Hexagonal LiCo6N4 from first principles

This crystal was built from MgCo6P4 (P-6m2) by replacing Mg by Li, then replacing P by N.

PBE: plane-wave DFT (VASP), gave the structure
MACE-MPA-0: machine-learned potential, relaxed for itself

Computing times, on virtual CPUs of a shared server
Method | k-points | One run
PBE (VASP) | 5×5×9 | 4.4 min on 1 CPU
MACE-MPA-0 | n/a | under 1 s on 1 CPU
One run is the wall time to compute the 11-atom cell from scratch, at fixed geometry with those k-points, plus any analysis of its bands, orbitals and charges, which differs between methods.

A machine-learned potential finds that this structure, once disturbed, distorts and gains at least 220 meV per atom. The density of states is a broadened average over interpolated bands, and can be 20% or more from the value at the Fermi level itself. Bulk LiCo6N4 was computed with parallel spins. At its relaxed geometry under PBE, one antiparallel start ends within 15 meV per magnetic atom, so the true order is left open.

{"space_group": "P-6m2 (No. 187)", "abc_angstrom": [6.037, 6.037, 2.961], "angles": [90, 90, 120], "sites": [["Li", "1e", 0.6667, 0.3333, 0], ["N", "3k", 0.0145, 0.5073, 0.5], ["N", "1a", 0, 0, 0], ["Co", "3k", 0.2898, 0.1449, 0.5], ["Co", "3j", 0.2041, 0.4082, 0]]}

At 0 K, MACE-MPA-0 finds it unstable, with imaginary vibration at the zone centre (down to 106i cm⁻¹). In PBE it is unstable against its elements.

Method | Formation energy (eV/atom) | Spin moment per atom (μB) | Volume per atom (Å³) | Density of states within 0.4 eV of E_F (states/eV per atom)
PBE | 0.271 | 0.29 | 8.49 | 0.85
MACE-MPA-0 | 0.201 | n/a | 8.44 | n/a

It has no band gap in PBE, and the states at the Fermi level are mainly Co d. In Quantum ESPRESSO, PBE gives a formation energy of 0.317 eV/atom. Local-orbital PBEsol in the program SIESTA disagrees on the spin moment per atom, giving 0.05 μB.